Relaxed structures: YOs2

The amount of Hf in YOs2 was varied, by putting it in place of one Y atom in cells of 36 and 12 atoms. In each cell the atoms and the lattice relaxed.

YOs2 (P63/mmc), relaxed in SCAN (GPAW):
{"group": "P6_3/mmc", "cell": {"a": 5.213, "c": 8.827}, "sites": [["Os", "2a", 0, 0, 0], ["Os", "6h", 0.1717, 0.3434, 0.75], ["Y", "4f", "1/3", "2/3", 0.0663]]}

Hf substituting for Y in YOs2 (P63/mmc), 8.33% Hf, relaxed in r2SCAN (VASP):
{"group": "P31m", "cell": {"a": 9.112, "c": 8.896}, "sites": [["Hf", "1a", 0, 0, 0.4302], ["Os", "3c", 0, 0.4939, 0.2513], ["Os", "3c", 0, 0.6679, 0.0003], ["Os", "3c", 0, 0.6785, 0.4997], ["Os", "3c", 0, 0.838, 0.7462], ["Os", "6d", 0.1609, 0.3295, 0.2516], ["Os", "6d", 0.1716, 0.6675, 0.7504], ["Y", "1a", 0, 0, 0.0619], ["Y", "2b", "1/3", "2/3", 0.0671], ["Y", "2b", "1/3", "2/3", 0.4344], ["Y", "3c", 0, 0.3334, 0.9343], ["Y", "3c", 0, 0.3356, 0.5658]]}

Hf substituting for Y in YOs2 (P63/mmc), 8.33% Hf, relaxed in PBEsol (VASP):
{"group": "P31m", "cell": {"a": 9.08, "c": 8.785}, "sites": [["Hf", "1a", 0, 0, 0.5688], ["Os", "3c", 0, 0.1618, 0.2536], ["Os", "3c", 0, 0.3234, 0.5002], ["Os", "3c", 0, 0.3329, 0.9998], ["Os", "3c", 0, 0.5058, 0.749], ["Os", "6d", 0.1609, 0.831, 0.7484], ["Os", "6d", 0.1715, 0.5042, 0.2496], ["Y", "1a", 0, 0, 0.9381], ["Y", "2b", "1/3", "2/3", 0.5652], ["Y", "2b", "1/3", "2/3", 0.9335], ["Y", "3c", 0, 0.6647, 0.4345], ["Y", "3c", 0, 0.6669, 0.0653]]}

Hf substituting for Y in YOs2 (P63/mmc), 25% Hf, relaxed in r2SCAN (VASP):
12
Lattice="-2.6205 -4.5388 0 5.241 0 0 0 0 8.8372" pbc="T T T"
Os 0 0 0.006
Y 2.621 -1.513 0.567
Os -1.274 -3.762 2.253
Os 1.274 -3.762 2.253
Os 0 -1.554 2.253
Hf 2.621 -1.513 3.804
Os 0 0 4.418
Y 0 -3.026 4.997
Os 2.621 -2.981 6.597
Os 1.349 -0.779 6.597
Os 3.892 -0.779 6.597
Y 0 -3.026 8.262

Hf substituting for Y in YOs2 (P63/mmc), 25% Hf, relaxed in PBEsol (VASP):
12
Lattice="-2.6107 -4.5219 0 5.2215 0 0 0 0 8.7407" pbc="T T T"
Os 0 0 0.004
Y 2.611 -1.507 0.556
Os -1.27 -3.748 2.225
Os 1.27 -3.748 2.225
Os 0 -1.549 2.225
Hf 2.611 -1.507 3.772
Os 0 0 4.369
Y 0 -3.015 4.941
Os 2.611 -2.97 6.527
Os 1.344 -0.776 6.527
Os 3.877 -0.776 6.527
Y 0 -3.015 8.176

Hf substituting for Y in YOs2 (P63/mmc), 25% Hf, relaxed in SCAN (GPAW):
12
Lattice="-2.5949 -4.4946 0 5.1899 0 0 0 0 8.719" pbc="T T T"
Os 0 0 0.005
Y 2.595 -1.498 0.562
Os -1.257 -3.722 2.226
Os 1.257 -3.722 2.226
Os 0 -1.545 2.226
Hf 2.595 -1.498 3.746
Os 0 0 4.358
Y 0 -2.996 4.939
Os 2.595 -2.946 6.506
Os 1.341 -0.774 6.506
Os 3.849 -0.774 6.506
Y 0 -2.996 8.148
